Relaxed structures: CdHgC4N4Se4

In CdHgC4N4Se4, one Se atom in 8 was replaced by S, I or Bi. All runs used one cell of 28 atoms, in which the atoms and the lattice relaxed.

CdHgC4N4Se4 (P1), relaxed in r2SCAN:
28
Lattice="-5.888 -5.8884 -2.3174 5.8884 -5.8885 -2.3181 -0.0006 0.0006 9.2695" pbc="T T T"
N 1.718 -6.464 -2.276
C 2.685 -6.805 -1.725
C -2.684 -4.972 -1.724
Se -1.458 -10.038 -1.479
Se 4.15 -7.347 -0.84
Se -4.15 -4.43 -0.839
C -0.916 -8.573 -0.594
C 0.916 -3.204 -0.594
N -0.576 -7.607 -0.042
N 0.576 -4.17 -0.043
Hg 0 0 0
Cd 0 -5.888 1.158
N 1.718 -6.464 2.359
N -1.719 -5.312 2.359
C 2.684 -6.804 2.91
C -2.685 -4.972 2.911
Se -1.458 -10.038 3.156
Se 1.459 -1.738 3.157
Se 4.15 -7.347 3.795
Se -4.15 -4.429 3.795
C -0.916 -8.573 4.041
C 0.916 -3.204 4.041
N -0.576 -7.607 4.593
N 0.575 -4.17 4.592
Hg 0 0 4.635
Cd -0.001 -5.888 5.793
N -1.719 -5.312 6.994
Se 1.459 -1.737 7.792

CdHgC4N4Se4 (started in P1), relaxed in PBEsol (doubtful: it relaxed to a cell whose proportions differ from the given one's by over 8%):
{"group": "I-4", "cell": {"a": 11.655, "c": 4.807}, "sites": [["C", "8g", 0.0703, 0.7718, 0.6237], ["Cd", "2a", 0, 0, 0], ["Hg", "2d", 0, 0.5, 0.75], ["N", "8g", 0.0444, 0.8539, 0.7489], ["Se", "8g", 0.1121, 0.6477, 0.4236]]}

S substituting for Se in CdHgC4N4Se4 (P1), 1 in 8, relaxed in r2SCAN:
28
Lattice="-5.8791 -5.8976 -2.2994 5.8753 -5.8887 -2.3086 -0.0103 0.022 9.174" pbc="T T T"
N 1.709 -6.468 -2.234
C 2.682 -6.82 -1.702
C -2.77 -4.988 -1.676
Se -1.49 -10.058 -1.502
S -4.134 -4.517 -0.91
Se 4.16 -7.372 -0.841
C -0.931 -8.587 -0.64
C 0.943 -3.195 -0.617
N -0.578 -7.618 -0.101
N 0.588 -4.171 -0.094
Cd 0.001 -5.898 1.092
N 1.712 -6.46 2.31
Hg -5.876 -5.877 2.271
N -1.716 -5.313 2.29
C -2.676 -4.961 2.844
C 2.676 -6.79 2.87
Se -1.446 -9.996 3.12
Se 1.472 -1.739 3.127
Se -4.133 -4.401 3.73
Se 4.143 -7.319 3.76
C -0.904 -8.54 4.024
C 0.904 -3.188 4.02
N -0.574 -7.575 4.582
N 0.548 -4.144 4.579
Cd -0.06 -5.842 5.803
N -1.787 -5.289 6.975
Se 1.497 -1.693 7.71
Hg -0.029 0.002 9.15

S substituting for Se in CdHgC4N4Se4 (P1), 1 in 8, relaxed in PBEsol (doubtful: it relaxed to a cell whose proportions differ from the given one's by over 8%):
28
Lattice="-5.8141 -5.8381 -2.4 5.8046 -5.8194 -2.4198 -0.0183 0.0312 9.5716" pbc="T T T"
N 1.684 -6.348 -2.382
C 2.649 -6.649 -1.794
C -2.733 -5.045 -1.794
Se -1.362 -9.924 -1.592
S -4.072 -4.635 -0.94
Se 4.109 -7.131 -0.846
C -0.861 -8.478 -0.64
C 0.848 -3.164 -0.629
Hg -0.014 -11.619 -0.048
N -0.546 -7.522 -0.043
N 0.53 -4.125 -0.042
Cd -0.008 -5.826 1.16
N 1.685 -6.343 2.379
N -1.705 -5.285 2.367
C 2.646 -6.633 2.982
C -2.657 -4.978 2.973
Se -1.313 -9.885 3.204
Se 1.318 -1.701 3.23
Se 4.099 -7.101 3.94
Se -4.098 -4.484 3.937
C -0.828 -8.447 4.181
C 0.81 -3.135 4.195
N -0.533 -7.491 4.786
N 0.494 -4.087 4.799
Cd -0.058 -5.781 6.01
N -1.773 -5.288 7.191
Se 1.337 -1.679 8.003
Hg -0.033 0.008 9.546

I substituting for Se in CdHgC4N4Se4 (P1), 1 in 8, spin-polarized, relaxed in r2SCAN:
28
Lattice="-6.0518 -5.9484 -2.3056 5.9892 -5.9167 -2.2387 0.0624 -0.1478 9.4021" pbc="T T T"
N 1.672 -6.374 -2.215
C 2.551 -6.764 -1.553
C -2.535 -4.772 -1.642
Se -1.15 -10.158 -1.48
I -4.245 -4.335 -0.65
Se 3.917 -7.375 -0.592
C -0.725 -8.686 -0.519
C 0.946 -3.481 -0.439
N -0.484 -7.723 0.083
N 0.584 -4.323 0.285
Cd 0.007 -6.059 1.428
N -1.825 -5.575 2.504
N 1.742 -6.625 2.615
Se -1.561 -9.873 3.116
C 2.751 -6.96 3.087
C -2.79 -5.242 3.063
Se 1.381 -1.827 3.114
Se 4.25 -7.534 3.898
Se -4.256 -4.705 3.96
C 0.871 -3.302 3.986
C -0.958 -8.557 4.143
N 0.542 -4.279 4.526
N -0.565 -7.691 4.826
Hg 0.047 -0.149 4.787
Cd 0.152 -5.937 5.862
Hg 5.695 -6.304 6.743
N -1.542 -5.246 7.158
Se 1.559 -2.339 7.871

I substituting for Se in CdHgC4N4Se4 (P1), 1 in 8, spin-polarized, relaxed in PBEsol (doubtful: it relaxed to a cell whose proportions differ from the given one's by over 8%):
28
Lattice="-5.919 -5.8863 -2.4246 5.8268 -5.8155 -2.3745 0.0446 -0.1194 9.8611" pbc="T T T"
N 1.626 -6.247 -2.271
C -2.609 -4.794 -1.686
C 2.567 -6.553 -1.639
Se -1.171 -10.096 -1.539
Se 4.017 -7.053 -0.72
C -0.73 -8.612 -0.576
I -4.32 -4.428 -0.605
C 0.859 -3.439 -0.56
N -0.492 -7.643 0.032
N 0.52 -4.264 0.205
Cd -0.01 -5.988 1.35
N -1.768 -5.529 2.504
N 1.683 -6.516 2.568
C -2.717 -5.208 3.111
Se -1.39 -9.588 3.217
C 2.65 -6.801 3.16
Se 1.244 -1.852 3.329
Se 4.093 -7.278 4.136
Se -4.149 -4.69 4.085
C 0.786 -3.286 4.305
C -0.877 -8.354 4.389
N 0.497 -4.233 4.928
Hg 0.048 -0.173 5.043
N -0.545 -7.548 5.179
Cd 0.072 -5.829 6.295
Hg 5.57 -6.087 6.897
N -1.638 -5.194 7.532
Se 1.424 -2.298 8.155
